Relaxed structures: TiMoAl4

Biaxial strain was applied to TiMoAl4 in the (010) plane. Positive strain is tensile. Indices refer to the conventional cell of the ordered crystal (Amm2). The atoms and the rest of the lattice relaxed, so that the only stress is the imposed one.

TiMoAl4 (Amm2), relaxed in PBEsol (GPAW):
{"group": "Amm2", "cell": {"a": 3.953, "b": 3.847, "c": 11.996}, "sites": [["Al", "2a", 0, 0, 0.5007], ["Al", "2b", 0.5, 0, 0.0021], ["Al", "2b", 0.5, 0, 0.3266], ["Al", "2b", 0.5, 0, 0.6739], ["Mo", "2a", 0, 0, 0.1525], ["Ti", "2a", 0, 0, 0.8441]]}

TiMoAl4 (Amm2), -2% biaxial strain in the (010) plane, relaxed in PBEsol (GPAW):
{"group": "Amm2", "cell": {"a": 3.873, "b": 3.942, "c": 11.757}, "sites": [["Al", "2a", 0, 0, 0.4985], ["Al", "2b", 0.5, 0, 0.3257], ["Al", "2b", 0.5, 0, 0.6739], ["Al", "2b", 0.5, 0, 0.9989], ["Mo", "2a", 0, 0, 0.8476], ["Ti", "2a", 0, 0, 0.1555]]}

TiMoAl4 (Amm2), -1% biaxial strain in the (010) plane, relaxed in PBEsol (GPAW):
{"group": "Amm2", "cell": {"a": 3.913, "b": 3.891, "c": 11.877}, "sites": [["Al", "2a", 0, 0, 0.501], ["Al", "2b", 0.5, 0, 0.0016], ["Al", "2b", 0.5, 0, 0.3263], ["Al", "2b", 0.5, 0, 0.6742], ["Mo", "2a", 0, 0, 0.1525], ["Ti", "2a", 0, 0, 0.8445]]}

TiMoAl4 (Amm2), +1% biaxial strain in the (010) plane, relaxed in PBEsol (GPAW):
{"group": "Amm2", "cell": {"a": 3.992, "b": 3.807, "c": 12.117}, "sites": [["Al", "2a", 0, 0, 0.5006], ["Al", "2b", 0.5, 0, 0.0025], ["Al", "2b", 0.5, 0, 0.3269], ["Al", "2b", 0.5, 0, 0.6737], ["Mo", "2a", 0, 0, 0.1527], ["Ti", "2a", 0, 0, 0.8437]]}

TiMoAl4 (Amm2), +2% biaxial strain in the (010) plane, relaxed in PBEsol (GPAW):
{"group": "Amm2", "cell": {"a": 4.031, "b": 3.766, "c": 12.237}, "sites": [["Al", "2a", 0, 0, 0.5006], ["Al", "2b", 0.5, 0, 0.0029], ["Al", "2b", 0.5, 0, 0.3272], ["Al", "2b", 0.5, 0, 0.6734], ["Mo", "2a", 0, 0, 0.1529], ["Ti", "2a", 0, 0, 0.8429]]}

TiMoAl4 (Amm2), +2% biaxial strain in the (010) plane, other dimensions held, relaxed in PBEsol (GPAW):
{"group": "Amm2", "cell": {"a": 4.031, "b": 3.848, "c": 12.237}, "sites": [["Al", "2a", 0, 0, 0.5009], ["Al", "2b", 0.5, 0, 0.0029], ["Al", "2b", 0.5, 0, 0.3262], ["Al", "2b", 0.5, 0, 0.674], ["Mo", "2a", 0, 0, 0.1519], ["Ti", "2a", 0, 0, 0.844]]}
